Relaxed structures: InSb

In InSb, every In atom was replaced by Al or Ga. Each began in the structure of InSb, and the atoms and the lattice relaxed within its symmetry.

InSb (P63mc), relaxed in LAK (VASP):
{"group": "P6_3mc", "cell": {"a": 4.726, "c": 7.791}, "sites": [["In", "2b", "1/3", "2/3", 0.0117], ["Sb", "2b", "1/3", "2/3", 0.6383]]}

AlSb (P63mc), relaxed in PBE+D3(BJ) (Quantum ESPRESSO):
{"group": "P6_3mc", "cell": {"a": 4.334, "c": 7.142}, "sites": [["Al", "2b", "1/3", "2/3", 0.0119], ["Sb", "2b", "1/3", "2/3", 0.6381]]}

GaSb (P63mc), relaxed in LAK (VASP):
{"group": "P6_3mc", "cell": {"a": 4.415, "c": 7.292}, "sites": [["Ga", "2b", "1/3", "2/3", 0.0115], ["Sb", "2b", "1/3", "2/3", 0.6385]]}

GaSb (P63mc), held on the lattice of InSb, relaxed in PBE+D3(BJ) (Quantum ESPRESSO):
{"group": "P6_3mc", "cell": {"a": 4.617, "c": 7.608}, "sites": [["Ga", "2b", "1/3", "2/3", 0.0124], ["Sb", "2b", "1/3", "2/3", 0.6376]]}
